Relaxed structures: IrRhZnGe

Films of IrRhZnGe with (110) faces were cut to different thicknesses. Each has the bulk's composition, and bare surfaces. The in-plane lattice was held at the bulk's, and all atoms relaxed.

The (110) surface of IrRhZnGe (F-43m), 4.3 Å film, relaxed in PBE (GPAW):
8
Lattice="6.0838 0 0 0 4.3019 0 0 0 15.1515" pbc="T T F"
Zn 1.59 0 6.266
Ge 4.493 0 6.494
Rh 6.031 2.151 6.54
Ir 3.096 2.151 6.719
Ir 0.054 0 8.433
Rh 2.989 0 8.611
Ge 1.451 2.151 8.657
Zn 4.632 2.151 8.885

The (110) surface of IrRhZnGe (F-43m), 6.5 Å film, relaxed in PBE (GPAW):
12
Lattice="6.0838 0 0 0 4.3019 0 0 0 17.303" pbc="T T F"
Zn 1.546 0 6.206
Ge 4.537 0 6.519
Rh 0.01 2.151 6.623
Ir 3.049 2.151 6.64
Ir 0.007 0 8.652
Rh 2.999 0 8.652
Ge 1.516 2.151 8.652
Zn 4.572 2.151 8.652
Rh 0.01 2.151 10.68
Ir 3.049 2.151 10.663
Ge 4.537 0 10.784
Zn 1.546 0 11.097

The (110) surface of IrRhZnGe (F-43m), 8.6 Å film, relaxed in PBE (GPAW):
16
Lattice="6.0838 0 0 0 4.3019 0 0 0 19.4546" pbc="T T F"
Zn 1.546 0 6.196
Ge 4.525 0 6.459
Rh 6.07 2.151 6.628
Ir 3.051 2.151 6.654
Ge 1.524 2.151 8.63
Rh 3.057 0 8.722
Ir 6.081 0 8.675
Zn 4.565 2.151 8.679
Rh 0.015 2.151 10.732
Zn 1.523 0 10.776
Ge 4.566 0 10.825
Ir 3.039 2.151 10.779
Ir 0.01 0 12.8
Rh 3.028 0 12.827
Ge 1.483 2.151 12.996
Zn 4.587 2.151 13.259
